Relaxed structures: GeAsSe

Biaxial strain was applied to GeAsSe in the (001) plane. Positive strain is tensile. The atoms and the rest of the lattice relaxed, so that the only stress is the imposed one.

GeAsSe (Pnna), -3% biaxial strain in the (001) plane, relaxed in r2SCAN+D3(BJ):
{"group": "Pnna", "cell": {"a": 4.929, "b": 9.878, "c": 12.217}, "sites": [["As", "8e", 0.0722, 0.5867, 0.8687], ["Ge", "4c", 0.25, 0, 0.2345], ["Ge", "4d", 0.2113, 0.25, 0.75], ["Se", "8e", 0.0652, 0.656, 0.3885]]}

GeAsSe (Pnna), -3% biaxial strain in the (001) plane, relaxed in rVV10:
{"group": "Pnna", "cell": {"a": 5.048, "b": 10.133, "c": 12.131}, "sites": [["As", "8e", 0.0721, 0.5867, 0.8722], ["Ge", "4c", 0.25, 0, 0.2333], ["Ge", "4d", 0.2103, 0.25, 0.75], ["Se", "8e", 0.0687, 0.6575, 0.3931]]}

GeAsSe (Pnna), -1.5% biaxial strain in the (001) plane, relaxed in r2SCAN+D3(BJ):
{"group": "Pnna", "cell": {"a": 5.005, "b": 10.031, "c": 12.068}, "sites": [["As", "8e", 0.0755, 0.5861, 0.8685], ["Ge", "4c", 0.25, 0, 0.2343], ["Ge", "4d", 0.208, 0.25, 0.75], ["Se", "8e", 0.0685, 0.6564, 0.3891]]}

GeAsSe (Pnna), -1.5% biaxial strain in the (001) plane, relaxed in rVV10:
{"group": "Pnna", "cell": {"a": 5.126, "b": 10.29, "c": 11.956}, "sites": [["As", "8e", 0.0755, 0.586, 0.8724], ["Ge", "4c", 0.25, 0, 0.2332], ["Ge", "4d", 0.207, 0.25, 0.75], ["Se", "8e", 0.0719, 0.6577, 0.394]]}

GeAsSe (Pnna), +1.5% biaxial strain in the (001) plane, relaxed in rVV10:
{"group": "Pnna", "cell": {"a": 5.282, "b": 10.603, "c": 11.573}, "sites": [["As", "8e", 0.0824, 0.5848, 0.8736], ["Ge", "4c", 0.25, 0, 0.2334], ["Ge", "4d", 0.2005, 0.25, 0.75], ["Se", "8e", 0.0782, 0.6577, 0.3961]]}

GeAsSe (Pnna), +3% biaxial strain in the (001) plane, relaxed in r2SCAN+D3(BJ):
{"group": "Pnna", "cell": {"a": 5.234, "b": 10.489, "c": 11.55}, "sites": [["As", "8e", 0.0855, 0.5842, 0.8693], ["Ge", "4c", 0.25, 0, 0.2346], ["Ge", "4d", 0.1986, 0.25, 0.75], ["Se", "8e", 0.0774, 0.6563, 0.3915]]}

GeAsSe (Pnna), +3% biaxial strain in the (001) plane, relaxed in rVV10:
{"group": "Pnna", "cell": {"a": 5.36, "b": 10.76, "c": 11.369}, "sites": [["As", "8e", 0.0857, 0.584, 0.8742], ["Ge", "4c", 0.25, 0, 0.2335], ["Ge", "4d", 0.1972, 0.25, 0.75], ["Se", "8e", 0.0812, 0.6576, 0.3974]]}

GeAsSe (Pnna), +3% biaxial strain in the (001) plane, other dimensions held, relaxed in r2SCAN+D3(BJ):
{"group": "Pnna", "cell": {"a": 5.234, "b": 10.489, "c": 11.91}, "sites": [["As", "8e", 0.085, 0.5839, 0.8653], ["Ge", "4c", 0.25, 0, 0.2336], ["Ge", "4d", 0.1983, 0.25, 0.75], ["Se", "8e", 0.0758, 0.6565, 0.3883]]}

GeAsSe (Pnna), +3% biaxial strain in the (001) plane, other dimensions held, relaxed in rVV10:
{"group": "Pnna", "cell": {"a": 5.36, "b": 10.76, "c": 11.772}, "sites": [["As", "8e", 0.0852, 0.5838, 0.87], ["Ge", "4c", 0.25, 0, 0.2328], ["Ge", "4d", 0.197, 0.25, 0.75], ["Se", "8e", 0.0792, 0.6576, 0.3935]]}
